Computed properties of PdRhCo3 (Cmmm)

This crystal was built from Rh2Co3 (I4/mmm) by replacing 50% of the Rh by Pd in an ordered pattern.

How was it computed?
We optimised the atoms and lattice with plane-wave PBEsol in our DFT code, keeping the symmetry. For comparison we relaxed it with the machine-learned potential PET-OMat-S.

Computing times, on virtual CPUs of a shared AMD EPYC server
Method | k-points | One run
PBEsol (our DFT code) | 8×8×8 | 73 s on 2 CPUs
r2SCAN (VASP) | 8×8×8 | not given
HSE12 (our DFT code) | 8×8×8 | 2.9 min on 16 CPUs
PET-OMat-S | n/a | under 1 s on 1 CPU
PBEsol+DMFT (w2dynamics) | 10×10×10 | not given
One run is the wall time to compute the 10-atom cell from scratch, at fixed geometry with those k-points, plus any analysis of its bands, orbitals and charges, which differs between methods. DMFT's k-points and times are for primitive cells, which can have fewer atoms, and one run covers its bands and all the iterations of its loop.

Bulk PdRhCo3 was computed with parallel spins. At its relaxed geometry under PBEsol, the lower of two antiparallel starts ends within 15 meV per magnetic atom, so the true order is left open.

What does the calculation predict?
Property | Method and value
Formation energy (eV/atom) | PBEsol gives 0.087, PET-OMat-S gives 0.065
Spin moment per atom (μB) | PBEsol gives 1.21
Volume per atom (Å³) | PBEsol gives 12.02, PET-OMat-S gives 12.51
Bulk modulus (GPa) | PBEsol gives 232, PET-OMat-S gives 177

It has no band gap in PBEsol, and the states at the Fermi level are mainly Co d and Rh d. r2SCAN in our DFT code has no result, as it relaxes the crystal to another structure. The hybrid HSE06 in our DFT code has no result, as it relaxes the crystal to another structure. Dynamical mean-field theory (PBEsol+DMFT in w2dynamics; U = 7.3 eV and J = 0.88 eV on Co d; U = 5.1 eV and J = 0.7 eV on Pd d; U = 4.5 eV and J = 0.67 eV on Rh d) describes the paramagnet at 600 K. Such results depend on U and J. The paramagnet is a metal whose quasiparticles are damped, so its mass enhancement is rough. It has a mass enhancement of 2.6 and unscreened d moments of up to 1.1 μB.

What is known of its stability?
At 0 K, PBEsol finds no imaginary vibration at the zone centre, though PET-OMat-S finds a vibration that is very soft or unstable. In PBEsol it is unstable against its elements.

Where are the atoms?
The crystal is orthorhombic (Cmmm). Its primitive cell in extended XYZ format, in Å:
10
Lattice="-2.6253 2.6253 0 -2.6094 -2.6094 0 -1.3047 -1.3047 8.7719" pbc="T T T"
Co 0 0 0
Co -2.617 0.008 0
Co -2.609 -2.609 7.188
Co -2.617 0.008 7.201
Co -3.922 -1.297 1.571
Co -1.305 -1.305 1.584
Pd -2.609 -2.609 3.366
Pd -1.305 -1.305 5.406
Rh -2.617 0.008 3.376
Rh -3.922 -1.297 5.396